Crystal record: Ca5EuAg3Si5 (Cm)

The starting structure is that of Ca6Ag3Ge5 (Cm), with the Ca on one of its sites replaced by Eu, and Ge replaced by Si.

Method
VASP relaxed the atoms and the lattice in PBE+U, with PBE PAW potentials (Si, Ca_pv, Ag, Eu), a 520 eV cutoff, Gaussian smearing of 0.1 eV, U = 6 eV on Eu f and 7×7×2 k-points along the computed cell's own vectors. The spins are collinear and spin–orbit coupling is left out, so no moment has an orbital part. An atom's moment is the part within a sphere round it, so the atoms' moments needn't add up to the cell's. In a test, a search of spin orders like the one below ended with antiparallel spins for three in four known antiferromagnets, and with parallel ones for seven in eight ferromagnets.

Computing times, on virtual CPUs of a shared Intel Xeon server
Method | k-points | Work | Runs | Total CPU time
PBE+U (VASP) | 7×7×2 | 1 cell of 14 atoms, relaxed | 6 | 23 h
A total includes any relaxation, mostly from another method's geometry, and further runs for band edges, spin states, other properties or references, whose cells and meshes can differ.

The PBE+U formation energy is against the pure elements, each relaxed by the same method, and has no fitted corrections. In a test on known compounds, such values lay typically 0.05 eV per atom from measured enthalpies, and over 0.18 in one case of ten. It doesn't show whether the crystal is stable against other compounds.

Structure
The crystal is monoclinic, Cm (No. 8), with a = 10.921 Å, b = 4.536 Å, c = 14.314 Å, β = 110.5°. These and the sites are of the conventional cell, and the computed one has 14 atoms.

Element | Site | Position | Spin moment in PBE+U (μB)
Si | 2a | 0.0939, 0, 0.5734 | 0.00
Si | 2a | 0.8981, 0, 0.4259 | 0.00
Si | 2a | 0.0292, 0, 0.7191 | 0.01
Si | 2a | 0.9660, 0, 0.2811 | −0.01
Si | 2a | 0.1423, 0, 0.0432 | −0.01
Ca | 2a | 0.7384, 0, 0.7216 | 0.01
Ca | 2a | 0.2583, 0, 0.2766 | 0.00
Ca | 2a | 0.5396, 0, 0.8802 | 0.01
Ca | 2a | 0.3919, 0, 0.5755 | 0.01
Ca | 2a | 0.6031, 0, 0.4262 | 0.00
Ag | 2a | 0.2305, 0, 0.8865 | 0.01
Ag | 2a | 0.7526, 0, 0.1139 | 0.00
Ag | 2a | 0.8895, 0, 0.9539 | 0.01
Eu | 2a | 0.4666, 0, 0.1229 | 6.73

Results
Property | Method and value
Net spin moment of the 14-atom cell | PBE+U gives 7.24 μB
Formation energy | PBE+U gives −0.455 eV/atom
Volume | PBE+U gives 23.72 Å³ per atom

In PBE+U the state given has parallel spins, and no gap or one of under 0.1 eV. Its spins started with sizes of 7 μB on Eu. The crystal was first relaxed from a start with parallel spins, and two other patterns of signs were then tried at that geometry. The first state is the one given. The nearest other had antiparallel spins that cancel, and lay within 1 meV per atom of Eu of it, above or below. So small a difference leaves the true order open. The relaxation kept the symmetry of the atoms and their starting spins. Any distortions of under 0.02 Å were then averaged out.